Relaxed structures: BPSe4

One point defect at a time was put into BPSe4: Se-on-B antisite; P interstitial. The perfect cell has 30 atoms. Its lattice was held, and the atoms relaxed.

A neutral Se-on-B antisite in BPSe4 (I-4), 30-atom cell, spin-polarized, relaxed in r2SCAN (VASP):
{"group": "I-4", "cell": {"a": 12.759, "c": 8.536}, "sites": [["B", "8g", 0.0964, 0.701, 0.4912], ["P", "2d", 0, 0.5, 0.75], ["P", "8g", 0.1104, 0.2003, 0.2541], ["Se", "2a", 0, 0, 0], ["Se", "8g", 0.0333, 0.3528, 0.614], ["Se", "8g", 0.0432, 0.8342, 0.3747], ["Se", "8g", 0.0672, 0.8278, 0.8796], ["Se", "8g", 0.0718, 0.3503, 0.1291], ["Se", "8g", 0.2322, 0.7497, 0.5979]]}

A neutral Se-on-B antisite in BPSe4 (I-4), 30-atom cell, spin-polarized, relaxed in PBEsol (VASP):
{"group": "I-4", "cell": {"a": 12.566, "c": 8.483}, "sites": [["B", "8g", 0.0963, 0.7008, 0.4911], ["P", "2d", 0, 0.5, 0.75], ["P", "8g", 0.1092, 0.1979, 0.2524], ["Se", "2a", 0, 0, 0], ["Se", "8g", 0.0367, 0.3504, 0.6119], ["Se", "8g", 0.0481, 0.8369, 0.3739], ["Se", "8g", 0.0628, 0.8232, 0.8825], ["Se", "8g", 0.0678, 0.3503, 0.1254], ["Se", "8g", 0.2343, 0.7486, 0.5981]]}

A neutral P interstitial in BPSe4 (I-4), 30-atom cell, spin-polarized, relaxed in PBEsol (VASP):
31
Lattice="0 0 -8.4828 8.4294 -2.8098 -4.2414 -2.8098 -8.4294 -4.2414" pbc="T T T"
Se 5.225 -9.465 -15.479
Se 4.012 -7.124 -13.639
Se 1.405 -9.732 -13.514
B 2.795 -8.471 -12.688
Se 4.193 -9.669 -11.791
Se 3.873 -4.214 -11.672
Se 1.536 -7.24 -11.629
P 5.739 -8.399 -10.716
P 0.033 -8.538 -10.598
P 5.251 -2.891 -10.503
Se 1.297 -4.429 -9.621
Se 4.46 -6.978 -9.543
Se 6.772 -4.259 -9.517
Se -1.113 -7.116 -9.281
B 5.697 -5.719 -8.508
B 0.124 -5.633 -8.518
P 3.265 -10.126 -7.885
Se -1.219 -4.354 -7.655
Se 1.411 -6.9 -7.544
Se 4.443 -4.471 -7.464
Se 1.242 -1.137 -7.534
P 2.843 -5.637 -6.369
Se -1.338 -7.095 -5.528
Se 3.918 -1.875 -5.458
Se 1.432 -4.255 -5.29
Se 7.028 -3.399 -4.82
B -2.541 -7.998 -4.159
B 2.629 -2.961 -4.247
Se -1.285 -4.07 -3.442
Se 1.474 -1.642 -3.244
P -0.043 -2.787 -2
